Relaxed structures: GeZnO2

In GeZnO2 at 6 GPa, every O atom was replaced by S or Se. Each began in the structure of GeZnO2, and the atoms and the lattice relaxed at 6 GPa within its symmetry.

GeZnO2 (P4mm), at 6 GPa, relaxed in rev-vdW-DF2 (Quantum ESPRESSO):
{"group": "P4mm", "cell": {"a": 3.728, "c": 3.624}, "sites": [["Ge", "1b", 0.5, 0.5, 0.765], ["O", "2c", 0, 0.5, 0.0172], ["Zn", "1a", 0, 0, 0.2007]]}

GeZnS2 (P4mm), at 6 GPa, relaxed in rev-vdW-DF2 (Quantum ESPRESSO):
{"group": "P4mm", "cell": {"a": 4.592, "c": 3.395}, "sites": [["Ge", "1b", 0.5, 0.5, 0.7118], ["S", "2c", 0, 0.5, 0.0486], ["Zn", "1a", 0, 0, 0.191]]}

GeZnSe2 (P4mm), at 6 GPa, relaxed in rev-vdW-DF2 (Quantum ESPRESSO) (doubtful):
{"group": "P4mm", "cell": {"a": 4.788, "c": 3.486}, "sites": [["Ge", "1b", 0.5, 0.5, 0.6889], ["Se", "2c", 0, 0.5, 0.0438], ["Zn", "1a", 0, 0, 0.2236]]}
